Relaxed structures: GdCu5

In GdCu5, one Cu atom in 20 (6-fold site) was replaced by Li, Mn or Au. All runs used one cell of 24 atoms, in which the atoms and the lattice relaxed.

GdCu5 (F-43m), spin-polarized, relaxed in PBEsol (VASP):
{"group": "F-43m", "cell": {"a": 6.958}, "sites": [["Cu", "4d", 0.25, 0.25, 0.75], ["Cu", "16e", 0.1236, 0.1236, 0.3764], ["Gd", "4a", 0, 0, 0]]}

GdCu5 (F-43m), spin-polarized, relaxed in r2SCAN (VASP):
{"group": "F-43m", "cell": {"a": 7.006}, "sites": [["Cu", "4d", 0.25, 0.25, 0.75], ["Cu", "16e", 0.1235, 0.1235, 0.3765], ["Gd", "4a", 0, 0, 0]]}

Mn substituting for Cu (6-fold site) in GdCu5 (F-43m), 1 in 20, spin-polarized, relaxed in PBEsol (VASP):
{"group": "R3m", "cell": {"a": 9.858, "c": 12.083}, "sites": [["Cu", "3a", 0, 0, 0.2462], ["Cu", "9b", 0.0012, 0.5006, 0.6234], ["Cu", "9b", 0.0081, 0.504, 0.2508], ["Cu", "9b", 0.0851, 0.1702, 0.7908], ["Cu", "9b", 0.1667, 0.0834, 0.4599], ["Cu", "18c", 0.0854, 0.4172, 0.7924], ["Gd", "3a", 0, 0, 0.9969], ["Gd", "9b", 0.0049, 0.5025, 0.0013], ["Mn", "3a", 0, 0, 0.6239]]}

Mn substituting for Cu (6-fold site) in GdCu5 (F-43m), 1 in 20, spin-polarized, relaxed in r2SCAN (VASP):
{"group": "R3m", "cell": {"a": 9.938, "c": 12.207}, "sites": [["Cu", "3a", 0, 0, 0.2471], ["Cu", "9b", 0.0016, 0.5008, 0.6232], ["Cu", "9b", 0.0067, 0.5033, 0.251], ["Cu", "9b", 0.0853, 0.1707, 0.792], ["Cu", "9b", 0.1668, 0.0834, 0.4584], ["Cu", "18c", 0.0854, 0.4169, 0.7924], ["Gd", "3a", 0, 0, 0.9977], ["Gd", "9b", 0.0067, 0.5033, 0.0012], ["Mn", "3a", 0, 0, 0.6234]]}
